Relaxed structures: Sc3InN4

Biaxial strain was applied to Sc3InN4 in the (001) plane. Positive strain is tensile. The atoms and the rest of the lattice relaxed, so that the only stress is the imposed one.

Sc3InN4 (Pm-3m), relaxed in WC (SIESTA):
{"group": "Pm-3m", "cell": {"a": 4.536}, "sites": [["In", "1a", 0, 0, 0], ["N", "1b", 0.5, 0.5, 0.5], ["N", "3d", 0, 0, 0.5], ["Sc", "3c", 0, 0.5, 0.5]]}

Sc3InN4 (Pm-3m), -0.8% biaxial strain in the (001) plane, relaxed in PBE (VASP):
{"group": "P4/mmm", "cell": {"a": 4.535, "c": 4.597}, "sites": [["In", "1a", 0, 0, 0], ["N", "1b", 0, 0, 0.5], ["N", "1d", 0.5, 0.5, 0.5], ["N", "2f", 0, 0.5, 0], ["Sc", "1c", 0.5, 0.5, 0], ["Sc", "2e", 0, 0.5, 0.5]]}

Sc3InN4 (Pm-3m), -0.8% biaxial strain in the (001) plane, relaxed in WC (SIESTA):
{"group": "P4/mmm", "cell": {"a": 4.5, "c": 4.559}, "sites": [["In", "1a", 0, 0, 0], ["N", "1b", 0, 0, 0.5], ["N", "1d", 0.5, 0.5, 0.5], ["N", "2f", 0, 0.5, 0], ["Sc", "1c", 0.5, 0.5, 0], ["Sc", "2e", 0, 0.5, 0.5]]}

Sc3InN4 (Pm-3m), -1.6% biaxial strain in the (001) plane, relaxed in PBE (VASP):
{"group": "P4/mmm", "cell": {"a": 4.499, "c": 4.624}, "sites": [["In", "1a", 0, 0, 0], ["N", "1b", 0, 0, 0.5], ["N", "1d", 0.5, 0.5, 0.5], ["N", "2f", 0, 0.5, 0], ["Sc", "1c", 0.5, 0.5, 0], ["Sc", "2e", 0, 0.5, 0.5]]}

Sc3InN4 (Pm-3m), -1.6% biaxial strain in the (001) plane, relaxed in WC (SIESTA):
{"group": "P4/mmm", "cell": {"a": 4.464, "c": 4.583}, "sites": [["In", "1a", 0, 0, 0], ["N", "1b", 0, 0, 0.5], ["N", "1d", 0.5, 0.5, 0.5], ["N", "2f", 0, 0.5, 0], ["Sc", "1c", 0.5, 0.5, 0], ["Sc", "2e", 0, 0.5, 0.5]]}

Sc3InN4 (Pm-3m), -2.4% biaxial strain in the (001) plane, relaxed in PBE (VASP):
{"group": "P4/mmm", "cell": {"a": 4.462, "c": 4.652}, "sites": [["In", "1a", 0, 0, 0], ["N", "1b", 0, 0, 0.5], ["N", "1d", 0.5, 0.5, 0.5], ["N", "2f", 0, 0.5, 0], ["Sc", "1c", 0.5, 0.5, 0], ["Sc", "2e", 0, 0.5, 0.5]]}

Sc3InN4 (Pm-3m), -2.4% biaxial strain in the (001) plane, relaxed in WC (SIESTA):
{"group": "P4/mmm", "cell": {"a": 4.427, "c": 4.608}, "sites": [["In", "1a", 0, 0, 0], ["N", "1b", 0, 0, 0.5], ["N", "1d", 0.5, 0.5, 0.5], ["N", "2f", 0, 0.5, 0], ["Sc", "1c", 0.5, 0.5, 0], ["Sc", "2e", 0, 0.5, 0.5]]}

Sc3InN4 (Pm-3m), -2.4% biaxial strain in the (001) plane, other dimensions held, relaxed in PBE (VASP):
{"group": "P4/mmm", "cell": {"a": 4.462, "c": 4.572}, "sites": [["In", "1a", 0, 0, 0], ["N", "1b", 0, 0, 0.5], ["N", "1d", 0.5, 0.5, 0.5], ["N", "2f", 0, 0.5, 0], ["Sc", "1c", 0.5, 0.5, 0], ["Sc", "2e", 0, 0.5, 0.5]]}

Sc3InN4 (Pm-3m), -2.4% biaxial strain in the (001) plane, other dimensions held, relaxed in WC (SIESTA):
{"group": "P4/mmm", "cell": {"a": 4.427, "c": 4.536}, "sites": [["In", "1a", 0, 0, 0], ["N", "1b", 0, 0, 0.5], ["N", "1d", 0.5, 0.5, 0.5], ["N", "2f", 0, 0.5, 0], ["Sc", "1c", 0.5, 0.5, 0], ["Sc", "2e", 0, 0.5, 0.5]]}
